Relaxed structures: LaPd2As2

In LaPd2As2, every Pd atom was replaced by Co or Ru. Each began in the structure of LaPd2As2, and the atoms and the lattice relaxed within its symmetry.

LaCo2As2 (I4/mmm), spin-polarized, relaxed in PBE (VASP):
{"group": "I4/mmm", "cell": {"a": 4.062, "c": 10.559}, "sites": [["As", "4e", 0, 0, 0.361], ["Co", "4d", 0, 0.5, 0.25], ["La", "2a", 0, 0, 0]]}

LaRu2As2 (I4/mmm), relaxed in PBE (VASP):
{"group": "I4/mmm", "cell": {"a": 4.205, "c": 10.859}, "sites": [["As", "4e", 0, 0, 0.3645], ["La", "2a", 0, 0, 0], ["Ru", "4d", 0, 0.5, 0.25]]}

LaCo2As2 (I4/mmm), held on the lattice of LaPd2As2, spin-polarized, relaxed in PBE (VASP):
{"group": "I4/mmm", "cell": {"a": 4.345, "c": 10.54}, "sites": [["As", "4e", 0, 0, 0.3539], ["Co", "4d", 0, 0.5, 0.25], ["La", "2a", 0, 0, 0]]}
